Crystal record: Lu4Al3GaC4 (Cm)

This crystal was modelled from YAlC (Cmcm) by replacing Y by Lu, then replacing 25% of the Al by Ga in an ordered pattern.

Structure relaxed by r2SCAN in a DFT program. Relaxed separately: the hybrid HSE06 and PBEsol.

Computing times, on virtual CPUs of a shared AMD EPYC server
Method | k-points | One run
r2SCAN | 6×6×6 | 2.6 min on 1 CPU
PBEsol | 6×6×6 | 90 s on 1 CPU
r2SCAN+SOC | 6×6×6 | 2.3 min on 4 CPUs
HSE06 | 6×6×6 | 1.7 min on 8 CPUs
One run is the wall time to compute the 12-atom cell from scratch, at fixed geometry with those k-points, plus any analysis of its bands, orbitals and charges, which differs between methods.

The formation energy's elemental references include diamond-cubic C. HSE06 tends to make a metal's bands too wide and its moments too large, so a GGA is often nearer to measurement. The density of states is a broadened average over interpolated bands, and can be 20% or more from the value at the Fermi level itself.

data_Lu4Al3GaC4
_symmetry_space_group_name_H-M 'Cm'
_symmetry_Int_Tables_number 8
_cell_length_a 6.684
_cell_length_b 9.765
_cell_length_c 5.846
_cell_angle_alpha 90
_cell_angle_beta 106.62
_cell_angle_gamma 90
loop_
_atom_site_label
_atom_site_fract_x
_atom_site_fract_y
_atom_site_fract_z
C1 0.0388 0 0.6475
C2 0.5352 0 0.648
C3 0.2116 0.2503 0.3461
Ga1 0.8432 0 0.8743
Al1 0.3408 0 0.8618
Al2 0.409 0.2487 0.136
Lu1 0.7142 0 0.3555
Lu2 0.2121 0 0.35
Lu3 0.0374 0.25 0.6493

At 0 K, PBEsol finds no imaginary vibration at the zone centre.

Formation energy (eV/atom): r2SCAN gives −0.586, HSE06 gives −0.504, PBEsol gives −0.470
Volume per atom (Å³): r2SCAN gives 15.23, HSE06 gives 15.41, PBEsol gives 14.89
Bulk modulus (GPa): r2SCAN gives 114, PBEsol gives 114
Density of states within 0.4 eV of E_F (states/eV per atom): r2SCAN gives 0.11, HSE06 gives 0.09, PBEsol gives 0.13
Shear modulus (GPa): r2SCAN gives 93, PBEsol gives 92
Debye temperature from elasticity (K): r2SCAN gives 446, PBEsol gives 443

It has no band gap in r2SCAN. It has none in HSE06 either.